Computed properties of Zn4InScO7 (P63/mmc)

This crystal was derived from Zn4InGaO7 (P63/mmc) by replacing Ga by Sc.

We optimised the atoms and lattice with plane-wave PBE, keeping the symmetry. We then ran the hybrid HSE06 on the result. For comparison we relaxed it with the machine-learned potential SevenNet-0 and r2SCAN.

Computing times, on virtual CPUs of a shared Intel Xeon (Granite Rapids) server
Method | k-points | One run
PBE | 7×7×1 | 72 s on 1 CPU
r2SCAN | 7×7×1 | 40 s on 1 CPU
HSE06 | 4×4×1 | 2.1 min on 4 CPUs
SevenNet-0 | n/a | under 1 s on 1 CPU
One run is the wall time to compute the 26-atom cell from scratch, at fixed geometry with those k-points, plus any analysis of its bands, orbitals and charges, which differs between methods.

data_Zn4InScO7
_symmetry_space_group_name_H-M 'P63/mmc'
_symmetry_Int_Tables_number 194
_cell_length_a 3.376
_cell_length_b 3.376
_cell_length_c 33.67
_cell_angle_alpha 90
_cell_angle_beta 90
_cell_angle_gamma 120
loop_
_atom_site_label
_atom_site_fract_x
_atom_site_fract_y
_atom_site_fract_z
O1 0.6667 0.3333 0.032
O2 0 0 0.1085
O3 0.6667 0.3333 0.1862
O4 0 0 0.25
Zn1 0.6667 0.3333 0.0908
Zn2 0 0 0.1676
Sc1 0.6667 0.3333 0.25
In1 0 0 0

Sc has 5 O at 1.95 to 2.15 Å; Zn has 4 O at 1.98 to 2.05 Å; In has 6 O at 2.23 Å.

Property | PBE | HSE06 | SevenNet-0 | r2SCAN
Band gap (eV) | 1.24 | 2.85 | n/a | 1.78
Formation energy (eV/atom) | −1.805 | n/a | −1.863 | −2.043
Volume per atom (Å³) | 12.78 | n/a | 12.84 | 12.32
Bulk modulus (GPa) | 134 | n/a | 138 | 154
Harmonic-mean electron mass (m_e) | 0.212 | n/a | n/a | 0.250
Shear modulus (GPa) | 48 | n/a | 44 | 51
Highest TO phonon at Γ (cm⁻¹) | 643 | n/a | 640 | n/a

In PBE the gap is direct; the valence edge is mainly O p and Zn d; the conduction edge is mainly Zn s and O s.

At 0 K, PBE finds no imaginary vibration at the zone centre.